Relaxed structures: La2PdZn

One point defect at a time was put into La2PdZn: Zn vacancy; Pd vacancy; La vacancy (next to 3 Pd and 4 Zn). The perfect cell has 32 atoms. Its lattice was held, and the atoms relaxed.

La2PdZn (P21/m), relaxed in PBEsol:
{"group": "P2_1/m", "cell": {"a": 5.972, "b": 4.619, "c": 7.89, "beta": 111.73}, "sites": [["La", "2e", 0.2019, 0.75, 0.9284], ["La", "2e", 0.2316, 0.75, 0.4257], ["Pd", "2e", 0.388, 0.25, 0.2116], ["Zn", "2e", 0.3465, 0.25, 0.7175]]}

A neutral Zn vacancy in La2PdZn (P21/m), 32-atom cell, relaxed in r2SCAN:
31
Lattice="-3.052 4.7077 7.4074 -3.052 -4.7077 7.4074 12.2394 0 -0.0161" pbc="T T T"
Zn 9.102 -1.177 2.117
Zn 2.925 -1.177 2.156
La -0.127 -1.177 3.132
La 5.943 -1.177 3.143
La 3.217 1.193 4.255
La 9.34 1.161 4.274
Zn 6.214 1.201 5.237
Zn 0.12 1.173 5.254
Pd 4.672 -1.177 5.811
Pd -1.379 3.531 5.847
Pd 4.722 3.531 5.776
Pd -1.373 -1.177 5.882
La 7.614 -1.177 6.905
La 1.481 3.531 6.892
La 7.683 3.531 6.856
La 1.467 -1.177 6.989
La -1.478 -3.518 7.922
La 4.609 -3.525 7.903
La -1.478 1.164 7.922
La 4.609 1.171 7.903
Pd 1.494 -3.644 8.947
Pd 1.494 1.29 8.947
Pd 7.507 -3.519 8.974
Pd 7.507 1.166 8.974
Zn 6.016 -1.177 9.598
La -3.21 -1.177 10.549
La 2.849 -1.177 10.47
La 0.165 1.161 11.663
La 6.288 1.192 11.682
Zn 3.162 1.152 12.645
Zn -2.932 1.181 12.661

A neutral Zn vacancy in La2PdZn (P21/m), 32-atom cell, relaxed in PBEsol:
31
Lattice="-3.0089 4.6186 7.3463 -3.0089 -4.6186 7.3463 11.9431 0 -0.0666" pbc="T T T"
Zn 8.901 -1.155 2.01
Zn 2.863 -1.155 2.107
La -0.095 -1.155 3.109
La 5.821 -1.155 3.097
La 9.057 1.138 4.169
La 3.068 1.201 4.185
Zn 0.053 1.149 5.236
Zn 6.01 1.174 5.189
Pd 4.563 -1.155 5.72
Pd 4.605 3.464 5.724
Pd -1.348 -1.155 5.814
Pd -1.343 3.464 5.792
La 7.543 3.464 6.735
La 7.461 -1.155 6.781
La 1.462 3.464 6.819
La 1.466 -1.155 6.883
La 4.418 -3.455 7.816
La 4.418 1.145 7.816
La -1.528 -3.426 7.878
La -1.528 1.117 7.878
Pd 7.283 -3.455 8.842
Pd 7.283 1.146 8.842
Pd 1.383 -3.549 8.864
Pd 1.383 1.24 8.864
Zn 5.877 -1.155 9.444
La 2.772 -1.155 10.373
La -3.094 -1.155 10.462
La 0.059 1.108 11.531
La 6.048 1.172 11.515
Zn 3.001 1.135 12.535
Zn -2.956 1.16 12.583

A neutral Pd vacancy in La2PdZn (P21/m), 32-atom cell, relaxed in r2SCAN:
31
Lattice="-3.052 4.7077 7.4074 -3.052 -4.7077 7.4074 12.2394 0 -0.0161" pbc="T T T"
Zn 2.949 -1.177 2.083
Zn 9.066 -1.177 2.056
La -0.157 -1.177 3.06
La 5.964 -1.177 3.103
La 9.349 1.099 4.209
La 3.227 1.171 4.289
Zn 0.133 1.101 5.256
Zn 6.248 1.152 5.258
Pd -1.322 -1.177 5.816
Pd 4.805 -1.177 5.82
Pd 4.738 3.531 5.871
La 1.496 3.531 6.831
La 7.62 3.531 6.838
La 7.702 -1.177 6.919
La 1.566 -1.177 6.956
La -1.506 -3.475 7.919
La 4.594 -3.517 7.909
La -1.506 1.121 7.919
La 4.594 1.163 7.909
Pd 7.501 -3.539 8.943
Pd 7.501 1.185 8.943
Pd 1.335 -3.523 8.985
Pd 1.335 1.169 8.985
Zn -0.151 -1.177 9.605
Zn 6.032 -1.177 9.588
La 2.904 -1.177 10.57
La -3.274 -1.177 10.662
La 6.297 1.254 11.617
La 0.175 1.183 11.697
Zn 3.196 1.201 12.666
Zn -2.919 1.253 12.664

A neutral Pd vacancy in La2PdZn (P21/m), 32-atom cell, relaxed in PBEsol:
31
Lattice="-3.0089 4.6186 7.3463 -3.0089 -4.6186 7.3463 11.9431 0 -0.0666" pbc="T T T"
Zn 8.873 -1.155 1.911
Zn 2.914 -1.155 2.036
La -0.124 -1.155 3.062
La 5.862 -1.155 3.084
La 9.051 1.055 4.105
La 3.077 1.162 4.213
Zn 0.065 1.112 5.248
Zn 6.038 1.144 5.235
Pd 4.662 -1.155 5.748
Pd -1.31 -1.155 5.784
Pd 4.662 3.464 5.82
La 7.537 3.464 6.709
La 1.543 -1.155 6.848
La 7.536 -1.155 6.797
La 1.555 3.464 6.757
La 4.375 -3.438 7.834
La 4.375 1.128 7.834
La -1.571 -3.435 7.859
La -1.571 1.126 7.859
Pd 7.266 -3.466 8.807
Pd 7.266 1.157 8.807
Pd 1.246 -3.455 8.884
Pd 1.246 1.146 8.884
Zn 5.88 -1.155 9.426
Zn -0.159 -1.155 9.454
La 2.832 -1.155 10.468
La -3.192 -1.155 10.571
La 6.043 1.254 11.452
La 0.068 1.147 11.559
Zn -2.944 1.197 12.595
Zn 3.029 1.165 12.581

A neutral La vacancy (next to 3 Pd and 4 Zn) in La2PdZn (P21/m), 32-atom cell, relaxed in r2SCAN:
31
Lattice="-3.052 4.7077 7.4074 -3.052 -4.7077 7.4074 12.2394 0 -0.0161" pbc="T T T"
Zn 2.85 -1.177 2.095
Zn 9.126 -1.177 2.209
La 5.942 -1.177 3.046
La -0.176 -1.177 3.278
La 9.539 1.411 4.155
La 3.194 1.129 4.323
Zn 6.281 1.213 5.152
Zn 0.043 1.208 5.478
Pd 4.778 3.531 5.686
Pd 4.789 -1.177 5.777
Pd -1.461 -1.177 5.881
Pd -1.461 3.531 6.239
La 7.717 -1.177 6.541
La 1.446 3.531 6.886
La 7.741 3.531 6.861
La 1.44 -1.177 6.958
La 4.622 -3.604 7.81
La 4.622 1.25 7.81
La -1.712 -3.387 8.135
La -1.712 1.033 8.135
Pd 7.431 -3.585 8.789
Pd 7.431 1.231 8.789
Pd 1.289 -3.553 9.021
Pd 1.289 1.199 9.021
Zn 6.282 -1.177 9.236
Zn 0.071 -1.177 9.694
La 3.08 -1.177 10.48
La 6.487 0.943 11.562
La 0.142 1.225 11.731
Zn 3.228 1.141 12.559
Zn -3.009 1.146 12.886

A neutral La vacancy (next to 3 Pd and 4 Zn) in La2PdZn (P21/m), 32-atom cell, relaxed in PBEsol:
31
Lattice="-3.0089 4.6186 7.3463 -3.0089 -4.6186 7.3463 11.9431 0 -0.0666" pbc="T T T"
Zn 2.769 -1.155 1.832
Zn 8.934 -1.155 2.153
La 5.812 -1.155 2.961
La -0.115 -1.155 3.245
La 9.264 1.395 4.066
La 3.039 0.996 4.243
Zn 6.068 1.198 5.076
Zn -0.027 1.165 5.508
Pd 4.583 3.464 5.514
Pd 4.642 -1.155 5.71
Pd -1.451 -1.155 5.85
La 7.525 -1.155 6.395
Pd -1.409 3.464 6.395
La 1.493 3.464 6.672
La 7.598 3.464 6.735
La 1.409 -1.155 6.961
La 4.427 -3.56 7.712
La 4.427 1.251 7.712
La -1.762 -3.239 8.139
La -1.762 0.93 8.139
Pd 7.213 -3.518 8.642
Pd 7.213 1.209 8.642
Pd 1.259 -3.488 8.906
Pd 1.259 1.178 8.906
Zn 6.112 -1.155 9.068
Zn 0.067 -1.155 9.743
La 3.039 -1.155 10.347
La 6.255 0.914 11.412
La 0.03 1.313 11.589
Zn 3.059 1.111 12.422
Zn -3.035 1.145 12.855
